Crystal record: Li8MgCo4Hg3 (P-42m)

The starting structure is that of Li2MgIr (P-43m), with Ir replaced by Co, and the Mg on one of its sites replaced by Hg.

VASP relaxed the atoms and the lattice in PBE, with PBE PAW potentials (Li_sv, Mg, Co, Hg), a 520 eV cutoff, Gaussian smearing of 0.1 eV and 4×4×4 k-points along the computed cell's own vectors. The spins are collinear and spin–orbit coupling is left out, so no moment has an orbital part. An atom's moment is the part within a sphere round it, so the atoms' moments needn't add up to the cell's. In a test, such moments on V to Ni lay typically 0.2 to 0.4 μB from measured ordered moments. In a test, a search of spin orders like the one below ended with antiparallel spins for three in four known antiferromagnets, and with parallel ones for seven in eight ferromagnets.

Computing times, on virtual CPUs of a shared Intel Xeon server
Method | k-points | Work | Runs | Total CPU time
PBE (VASP) | 4×4×4 | 1 cell of 16 atoms, relaxed | 9 | 69 min
A total includes any relaxation, mostly from another method's geometry, and further runs for band edges, spin states, other properties or references, whose cells and meshes can differ.

The PBE formation energy is against the pure elements, each relaxed by the same method, and has no fitted corrections. In a test on known compounds, such values lay typically 0.05 eV per atom from measured enthalpies, and over 0.18 in one case of ten.

The crystal is tetragonal (P-42m). Its 16-atom cell in fractional coordinates:
a, b, c = 7.178, 5.816, 5.816 Å; α, β, γ = 90°, 90°, 90°
Li 0.5 0.5 0.5
Li 0.5 0.5 0
Li 0.5 0 0.5
Li 0 0.5 0.5
Li 0.7428 0.7394 0.2606
Li 0.7428 0.2606 0.7394
Li 0.2572 0.7394 0.7394
Li 0.2572 0.2606 0.2606
Mg 0 0 0
Co 0.2507 0.248 0.752
Co 0.2507 0.752 0.248
Co 0.7493 0.248 0.248
Co 0.7493 0.752 0.752
Hg 0 0 0.5
Hg 0 0.5 0
Hg 0.5 0 0

Spin moments in μB, in the same order of atoms:
PBE: 0.00 0.00 0.00 0.00 0.00 0.00 0.00 0.00 0.00 1.53 1.53 −1.53 −1.53 0.00 0.00 0.00

Net spin moment of the 16-atom cell: PBE gives 0.00 μB
Formation energy: PBE gives 0.100 eV/atom
Volume: PBE gives 15.17 Å³ per atom

In PBE the state given has antiparallel spins that cancel, and no gap or one of under 0.1 eV. Its spins started with sizes of 2.5 μB on Co. The crystal was first relaxed from a start with parallel spins, and two other patterns of signs were then tried at that geometry. The lower lay 52 meV per atom of Co below the first state, so it was relaxed in its turn and is the one given. The first had parallel spins, with a net moment of 4.49 μB for this cell. An order that wasn't tried may lie lower. The relaxation kept the symmetry of the atoms and their starting spins. Any distortions of under 0.02 Å were then averaged out. The crystal started in the space group P-43m and ended in P-42m. That change may belong to this one state at 0 K, and need not be seen in a sample.

As the formation energy is positive, the crystal is unstable against its elements in this method.